Crystal record: CrGa3 (I4/mmm)

CrGa3 was derived from CrAl3 (I4/mmm) by replacing Al by Ga.

How was it computed?
We optimised the atoms and lattice with plane-wave r2SCAN in our DFT code, keeping the symmetry. For comparison we relaxed it with the hybrid HSE06 (our DFT code) and PBEsol (our DFT code).

Computing times, on virtual CPUs of a shared AMD EPYC server
Method | k-points | One run
r2SCAN (our DFT code) | 11×11×11 | 1.8 min on 2 CPUs
r2SCAN (VASP) | 11×11×11 | not given
PBEsol (our DFT code) | 11×11×11 | 95 s on 1 CPU
r2SCAN+rVV10 (our DFT code) | 11×11×11 | 57 s on 2 CPUs
HSE06 (our DFT code) | 9×9×9 | 64 s on 16 CPUs
HISS (our DFT code) | 9×9×9 | 58 s on 16 CPUs
PBEsol+DMFT (w2dynamics) | 10×10×10 | not given
One run is the wall time to compute the 8-atom cell from scratch, at fixed geometry with those k-points, plus any analysis of its bands, orbitals and charges, which differs between methods. DMFT's k-points and times are for primitive cells, which can have fewer atoms, and one run covers its bands and all the iterations of its loop.

r2SCAN tends to overstate a metal's moments. HSE06 tends to make a metal's bands too wide and its moments too large, so a GGA is often nearer to measurement. Bulk CrGa3 was computed with parallel spins. At its relaxed geometry under PBEsol, the lower of two antiparallel starts ends about 55 meV per magnetic atom lower, so the moment, gap and stability given are not the ground state's. That test may not hold for r2SCAN, which finds much larger moments.

Where are the atoms?
The crystal is tetragonal (I4/mmm). Its primitive cell in POSCAR format:
CrGa3
1.0
0 -2.6874 -2.6874
0 -2.6874 2.6874
-8.2234 0 -2.6874
Ga Cr
6 2
Direct
0.5 0 0
0 0.5 0
0.75 0.75 0.5
0.25 0.25 0.5
0.3782 0.6218 0.2435
0.6218 0.3782 0.7565
0.1239 0.8761 0.7522
0.8761 0.1239 0.2478

What does the calculation predict?
Formation energy (eV/atom): r2SCAN gives 0.014, PBEsol gives 0.027
Spin moment per atom (μB): r2SCAN gives 0.65, HSE06 gives 0.88, PBEsol gives 0.53
Volume per atom (Å³): r2SCAN gives 14.85, PBEsol gives 14.26
Bulk modulus (GPa): PBEsol gives 109

It has no band gap in r2SCAN. It has none in HSE06 or HISS either. The machine-learned potential PET-OMat-S disagrees on the bulk modulus, giving 76 GPa. Dynamical mean-field theory (PBEsol+DMFT in w2dynamics; U = 4.5 eV and J = 0.7 eV on Cr d) describes the paramagnet at 600 K. Such results depend on U and J. The paramagnet is a bad metal, in which d electrons of Cr scatter too strongly to form quasiparticles, so it has no mass enhancement. It has unscreened d moments of up to 2.6 μB.

What is known of its stability?
At 0 K, PBEsol finds no imaginary vibration at the zone centre.